Crystal record: RhCoZnGa (F-43m)

The starting structure is a calculated one from the Open Quantum Materials Database.

Structure relaxed by PBEsol in our DFT code. Relaxed separately: the hybrid HSE06 (our DFT code), the machine-learned potential PET-OMat-S and rMS-RPBEl (VASP).

Computing times, on virtual CPUs of a shared AMD EPYC server
Method | k-points | One run
PBEsol (our DFT code) | 11×11×11 | 18 s on 1 CPU
rMS-RPBEl (VASP) | 11×11×11 | not given
r2SCAN (our DFT code) | 11×11×11 | 19 s on 1 CPU
HSE06 (our DFT code) | 9×9×9 | 37 s on 4 CPUs
HSE12s (our DFT code) | 9×9×9 | 28 s on 4 CPUs
RPA@r2SCAN (VASP) | n/a | not given
PET-OMat-S | n/a | under 1 s on 1 CPU
One run is the wall time to compute the 4-atom cell from scratch, at fixed geometry with those k-points, plus any analysis of its bands, orbitals and charges, which differs between methods. The RPA's time for a cell covers about twenty starts of its program, on the primitive cell and several k-meshes, which count as one run.

The properties listed below are for a state with no moment on Co. The Fermi velocity is from interpolated bands, which at times puts it 10 to 20% too low. HSE06 tends to make a metal's bands too wide and its moments too large, so a GGA is often nearer to measurement. rMS-RPBEl is a regularised meta-GGA “made simple”, meant for molecules on metals. The density of states is a broadened average over interpolated bands, and can be 20% or more from the value at the Fermi level itself.

The crystal is cubic (F-43m). Its primitive cell in POSCAR format:
RhCoZnGa
1.0
0 2.9132 2.9132
2.9132 0 2.9132
2.9132 2.9132 0
Co Zn Ga Rh
1 1 1 1
Direct
0 0 0
0.75 0.75 0.75
0.25 0.25 0.25
0.5 0.5 0.5

Formation energy (eV/atom): PBEsol gives −0.387, HSE06 gives −0.361, PET-OMat-S gives −0.358, rMS-RPBEl gives −0.382
Volume per atom (Å³): PBEsol gives 12.36, HSE06 gives 12.50, PET-OMat-S gives 12.95, rMS-RPBEl gives 12.57
Bulk modulus (GPa): PBEsol gives 202, HSE06 gives 195, PET-OMat-S gives 172
Density of states at E_F (states/eV per atom): PBEsol gives 0.43, HSE06 gives 0.26, rMS-RPBEl gives 0.36
Shear modulus (GPa): PBEsol gives 86, HSE06 gives 98, PET-OMat-S gives 73
Debye temperature from elasticity (K): PBEsol gives 424, HSE06 gives 450, PET-OMat-S gives 394
Highest phonon at Γ (cm⁻¹): PBEsol gives 239, HSE06 gives 236, PET-OMat-S gives 225
Mean Fermi velocity (10⁵ m/s): PBEsol gives 5.0, HSE06 gives 8.2, rMS-RPBEl gives 5.9

It has no band gap in PBEsol, and the states at the Fermi level are mainly Co d and Rh d. It has none in HSE06 or HSE12s either.

At 0 K, PBEsol finds no imaginary vibration at the zone centre. The RPA's numerical error is about 5 meV per atom in a crystal with a clear gap and 15 in one without, or at times three times that, so it doesn't resolve smaller differences. Its formation energies count from magnetic elements whose own energies can be 0.1 to 0.2 eV per atom off. In RPA@r2SCAN (VASP), at the PBEsol geometry and so with some strain energy, this crystal's formation energy from the elements is −0.385 eV/atom.